Relaxed structures: KSnO3

In KSnO3, every Sn atom was replaced by Al, Ge or Ru. Each began in the structure of KSnO3, and the atoms and the lattice relaxed within its symmetry.

KSnO3 (P4mm), relaxed in r2SCAN-L (VASP):
{"group": "P4mm", "cell": {"a": 3.783, "c": 5.793}, "sites": [["K", "1b", 0.5, 0.5, 0.987], ["O", "1a", 0, 0, 0.1605], ["O", "2c", 0, 0.5, 0.6264], ["Sn", "1a", 0, 0, 0.4971]]}

KSnO3 (P4mm), relaxed in HSE06 (our DFT code):
{"group": "P4mm", "cell": {"a": 3.745, "c": 5.981}, "sites": [["K", "1b", 0.5, 0.5, 0.9887], ["O", "1a", 0, 0, 0.1728], ["O", "2c", 0, 0.5, 0.6216], ["Sn", "1a", 0, 0, 0.4927]]}

KAlO3 (P4mm), unstable to distortion according to a learned potential, relaxed in PBEsol (our DFT code):
{"group": "P4mm", "cell": {"a": 3.427, "c": 5.877}, "sites": [["Al", "1a", 0, 0, 0.4963], ["K", "1b", 0.5, 0.5, 0.9922], ["O", "1a", 0, 0, 0.1955], ["O", "2c", 0, 0.5, 0.6067]]}

KAlO3 (P4mm), unstable to distortion according to a learned potential, relaxed in r2SCAN-L (VASP):
{"group": "P4mm", "cell": {"a": 3.44, "c": 5.84}, "sites": [["Al", "1a", 0, 0, 0.4989], ["K", "1b", 0.5, 0.5, 0.9925], ["O", "1a", 0, 0, 0.1965], ["O", "2c", 0, 0.5, 0.6048]]}

KAlO3 (P4mm), unstable to distortion according to a learned potential, relaxed in HSE06 (our DFT code):
{"group": "P4mm", "cell": {"a": 3.403, "c": 6.038}, "sites": [["Al", "1a", 0, 0, 0.4909], ["K", "1b", 0.5, 0.5, 0.9956], ["O", "1a", 0, 0, 0.2025], ["O", "2c", 0, 0.5, 0.6043]]}

KGeO3 (P4mm), relaxed in PBEsol (our DFT code):
{"group": "P4mm", "cell": {"a": 3.466, "c": 5.829}, "sites": [["Ge", "1a", 0, 0, 0.4867], ["K", "1b", 0.5, 0.5, 0.9964], ["O", "1a", 0, 0, 0.1922], ["O", "2c", 0, 0.5, 0.611]]}

KGeO3 (P4mm), relaxed in r2SCAN-L (VASP):
{"group": "P4mm", "cell": {"a": 3.484, "c": 5.819}, "sites": [["Ge", "1a", 0, 0, 0.4888], ["K", "1b", 0.5, 0.5, 0.9951], ["O", "1a", 0, 0, 0.1928], ["O", "2c", 0, 0.5, 0.6104]]}

KGeO3 (P4mm), relaxed in HSE06 (our DFT code):
{"group": "P4mm", "cell": {"a": 3.453, "c": 5.932}, "sites": [["Ge", "1a", 0, 0, 0.4845], ["K", "1b", 0.5, 0.5, 0.0008], ["O", "1a", 0, 0, 0.1991], ["O", "2c", 0, 0.5, 0.6065]]}

KRuO3 (P4/mmm), relaxed in r2SCAN (our DFT code):
{"group": "P4/mmm", "cell": {"a": 3.854, "c": 3.898}, "sites": [["K", "1c", 0.5, 0.5, 0], ["O", "1a", 0, 0, 0], ["O", "2e", 0, 0.5, 0.5], ["Ru", "1b", 0, 0, 0.5]]}

KRuO3 (P4/mmm), relaxed in PBEsol (our DFT code):
{"group": "P4/mmm", "cell": {"a": 3.84, "c": 3.888}, "sites": [["K", "1c", 0.5, 0.5, 0], ["O", "1a", 0, 0, 0], ["O", "2e", 0, 0.5, 0.5], ["Ru", "1b", 0, 0, 0.5]]}

KRuO3 (P4/mmm), relaxed in r2SCAN-L (VASP):
{"group": "P4/mmm", "cell": {"a": 3.879, "c": 3.92}, "sites": [["K", "1c", 0.5, 0.5, 0], ["O", "1a", 0, 0, 0], ["O", "2e", 0, 0.5, 0.5], ["Ru", "1b", 0, 0, 0.5]]}

KRuO3 (P4/mmm), relaxed in HSE06 (our DFT code):
{"group": "P4/mmm", "cell": {"a": 3.888, "c": 3.764}, "sites": [["K", "1c", 0.5, 0.5, 0], ["O", "1a", 0, 0, 0], ["O", "2e", 0, 0.5, 0.5], ["Ru", "1b", 0, 0, 0.5]]}

KGeO3 (P4mm), held on the lattice of KSnO3, relaxed in r2SCAN (our DFT code):
{"group": "P4mm", "cell": {"a": 3.772, "c": 5.792}, "sites": [["Ge", "1a", 0, 0, 0.4953], ["K", "1b", 0.5, 0.5, 0.0081], ["O", "1a", 0, 0, 0.199], ["O", "2c", 0, 0.5, 0.5975]]}

KGeO3 (P4mm), held on the lattice of KSnO3, relaxed in PBEsol (our DFT code):
{"group": "P4mm", "cell": {"a": 3.752, "c": 5.87}, "sites": [["Ge", "1a", 0, 0, 0.4932], ["K", "1b", 0.5, 0.5, 0.0058], ["O", "1a", 0, 0, 0.199], ["O", "2c", 0, 0.5, 0.5997]]}

KGeO3 (P4mm), held on the lattice of KSnO3, relaxed in r2SCAN-L (VASP):
{"group": "P4mm", "cell": {"a": 3.783, "c": 5.791}, "sites": [["Ge", "1a", 0, 0, 0.4955], ["K", "1b", 0.5, 0.5, 0.0037], ["O", "1a", 0, 0, 0.1967], ["O", "2c", 0, 0.5, 0.6007]]}

KGeO3 (P4mm), held on the lattice of KSnO3, relaxed in HSE06 (our DFT code):
{"group": "P4mm", "cell": {"a": 3.745, "c": 5.985}, "sites": [["Ge", "1a", 0, 0, 0.4883], ["K", "1b", 0.5, 0.5, 0.0179], ["O", "1a", 0, 0, 0.2042], ["O", "2c", 0, 0.5, 0.5935]]}
